Computed properties of GaTaO4 (I41md)

The starting structure is a calculated one from the Alexandria database (agm002173241).

r2SCAN: meta-GGA DFT (our DFT code), gave the structure
HSE06: hybrid DFT (VASP), relaxed for itself

Computing times, on virtual CPUs of a shared AMD EPYC server
Method | k-points | One run
r2SCAN (our DFT code) | 6×6×6 | 49 s on 1 CPU
r2SCAN+D3(BJ) (our DFT code) | 6×6×6 | 22 s on 1 CPU
HLE17 (VASP) | 6×6×6 | not given
MN12-SX (VASP) | 3×3×3 | not given
HSE06 (VASP) | 3×3×3 | not given
One run is the wall time to compute the 12-atom cell from scratch, at fixed geometry with those k-points, plus any analysis of its bands, orbitals and charges, which differs between methods. Semilocal runs correct the energies, forces and stresses of HSE06 (VASP) for a coarse k-mesh, and a single run's time leaves them out.

For the thermal conductivity, force constants were fitted to randomly displaced supercells, with k-meshes of their own, for the phonons' Boltzmann equation with three-phonon, four-phonon and isotope scattering. The crystal is perfect, ordered and at its 0 K volume, and conduction and scattering by electrons are left out. With r2SCAN or PBEsol, half of about 90 measured crystals came within a fifth and nine in ten within a factor of 2, not counting the softest and most anharmonic, for which no value is given. Heat that tunnels between modes is added, by Wigner's formula. A learned potential lacks long-range dipole forces, and is typically 10 to 25% from DFT. The HSE06 k-mesh is coarse, which can put its gap about 0.05 eV off.

Property | Method and value
Band gap (eV) | r2SCAN gives 2.94, HSE06 gives 4.01
Formation energy (eV/atom) | r2SCAN gives −2.647, HSE06 gives −2.526
Volume per atom (Å³) | r2SCAN gives 10.85, HSE06 gives 10.87
Mean lattice thermal conductivity at 300 K (W/(m K)) | r2SCAN gives 7.72

In r2SCAN the gap is direct; the valence edge is mainly O p; the conduction edge is mainly Ta d.

A sample of this composition has been made, with a cell that fits P2/c (Wei et al., 2022).

At 0 K, r2SCAN finds no imaginary vibration at the zone centre.

data_GaTaO4
_symmetry_space_group_name_H-M 'I41md'
_symmetry_Int_Tables_number 109
_cell_length_a 6.559
_cell_length_b 6.559
_cell_length_c 6.051
_cell_angle_alpha 90
_cell_angle_beta 90
_cell_angle_gamma 90
loop_
_atom_site_label
_atom_site_fract_x
_atom_site_fract_y
_atom_site_fract_z
O1 0.3044 0 0.2519
O2 0 0.2006 0.0076
Ga1 0 0 0.7506
Ta1 0 0 0.2405